Relaxed structures: In3Ga2Sb5

In In3Ga2Sb5, every Ga atom was replaced by B, Al or Au. Each began in the structure of In3Ga2Sb5, and the atoms and the lattice relaxed within its symmetry.

In3Ga2Sb5 (C2/m), unstable to distortion according to a learned potential, relaxed in PBEsol (VASP):
{"group": "C2/m", "cell": {"a": 13.877, "b": 4.162, "c": 10.243, "beta": 119.61}, "sites": [["Ga", "4i", 0.1939, 0, 0.2954], ["In", "2c", 0, 0, 0.5], ["In", "4i", 0.0989, 0.5, 0.8894], ["Sb", "2a", 0, 0, 0], ["Sb", "4i", 0.1134, 0.5, 0.407], ["Sb", "4i", 0.2098, 0, 0.7947]]}

In3B2Sb5 (C2/m), unstable to distortion according to a learned potential, relaxed in PBEsol (VASP):
{"group": "C2/m", "cell": {"a": 14.438, "b": 3.405, "c": 11.893, "beta": 126.31}, "sites": [["B", "4i", 0.1428, 0, 0.3687], ["In", "2d", 0, 0.5, 0.5], ["In", "4i", 0.2296, 0.5, 0.1003], ["Sb", "2a", 0, 0, 0], ["Sb", "4i", 0.0047, 0.5, 0.2516], ["Sb", "4i", 0.2267, 0, 0.6097]]}

In3Al2Sb5 (C2/m), unstable to distortion according to a learned potential, relaxed in r2SCAN (VASP):
{"group": "C2/m", "cell": {"a": 13.924, "b": 4.183, "c": 10.443, "beta": 120.01}, "sites": [["Al", "4i", 0.1945, 0, 0.2949], ["In", "2c", 0, 0, 0.5], ["In", "4i", 0.0995, 0.5, 0.8904], ["Sb", "2a", 0, 0, 0], ["Sb", "4i", 0.1165, 0.5, 0.4059], ["Sb", "4i", 0.2096, 0, 0.7924]]}

In3Al2Sb5 (C2/m), unstable to distortion according to a learned potential, relaxed in PBEsol (VASP):
{"group": "C2/m", "cell": {"a": 13.751, "b": 4.147, "c": 10.422, "beta": 120.09}, "sites": [["Al", "4i", 0.1929, 0, 0.2933], ["In", "2c", 0, 0, 0.5], ["In", "4i", 0.0992, 0.5, 0.8886], ["Sb", "2a", 0, 0, 0], ["Sb", "4i", 0.1172, 0.5, 0.408], ["Sb", "4i", 0.2107, 0, 0.7933]]}

In3Au2Sb5 (C2/m), relaxed in PBEsol (VASP):
{"group": "C2/m", "cell": {"a": 13.983, "b": 4.116, "c": 10.242, "beta": 120.17}, "sites": [["Au", "4i", 0.1953, 0, 0.2969], ["In", "2c", 0, 0, 0.5], ["In", "4i", 0.0996, 0.5, 0.8881], ["Sb", "2a", 0, 0, 0], ["Sb", "4i", 0.1197, 0.5, 0.4055], ["Sb", "4i", 0.2171, 0, 0.7919]]}

In3Au2Sb5 (C2/m), held on the lattice of In3Ga2Sb5, relaxed in r2SCAN (VASP):
{"group": "C2/m", "cell": {"a": 14.063, "b": 4.191, "c": 10.301, "beta": 119.66}, "sites": [["Au", "4i", 0.197, 0, 0.2989], ["In", "2c", 0, 0, 0.5], ["In", "4i", 0.0996, 0.5, 0.8917], ["Sb", "2a", 0, 0, 0], ["Sb", "4i", 0.1179, 0.5, 0.4022], ["Sb", "4i", 0.2155, 0, 0.791]]}

In3Au2Sb5 (C2/m), held on the lattice of In3Ga2Sb5, relaxed in PBEsol (VASP):
{"group": "C2/m", "cell": {"a": 13.881, "b": 4.161, "c": 10.243, "beta": 119.62}, "sites": [["Au", "4i", 0.1955, 0, 0.2972], ["In", "2c", 0, 0, 0.5], ["In", "4i", 0.0993, 0.5, 0.8884], ["Sb", "2a", 0, 0, 0], ["Sb", "4i", 0.1202, 0.5, 0.4054], ["Sb", "4i", 0.2174, 0, 0.7919]]}
